Orthorhombic RhWO2S2 from first principles

This crystal was derived from RhCrO2S2 (Cmmm; itself made from RhO2 by substitution) by replacing Cr by W.

We optimised the atoms and lattice with plane-wave PBEsol in GPAW, keeping the symmetry. For comparison we relaxed it with the machine-learned potential MACE-MPA-0.

Computing times, on virtual CPUs of a shared server
Method | k-points | One run
PBEsol (GPAW) | 7×7×11 | 2 min on 4 CPUs
TPSS (VASP) | 7×7×11 | not given
MACE-MPA-0 | n/a | under 1 s on 1 CPU
One run is the wall time to compute the 6-atom cell from scratch, at fixed geometry with those k-points, plus any analysis of its bands, orbitals and charges, which differs between methods.

The density of states is a broadened average over interpolated bands, and can be 20% or more from the value at the Fermi level itself. The formation energy's elemental references include the S8 molecule.

The crystal is orthorhombic (Cmmm). Its primitive cell in POSCAR format:
RhWO2S2
1.0
3.9974 -3.3541 0
3.9974 3.3541 0
0 0 3.1609
O S W Rh
2 2 1 1
Direct
0.6865 0.3135 0
0.3135 0.6865 0
0.2103 0.2103 0.5
0.7897 0.7897 0.5
0.5 0.5 0.5
0 0 0

Formation energy (eV/atom): PBEsol gives −0.865
Volume per atom (Å³): PBEsol gives 14.13, MACE-MPA-0 gives 15.06
Density of states at E_F (states/eV per atom): PBEsol gives 0.52

It has no band gap in PBEsol, and the states at the Fermi level are mainly W d and Rh d.

At 0 K, MACE-MPA-0 finds it unstable, with imaginary vibration at the zone centre (down to 77i cm⁻¹).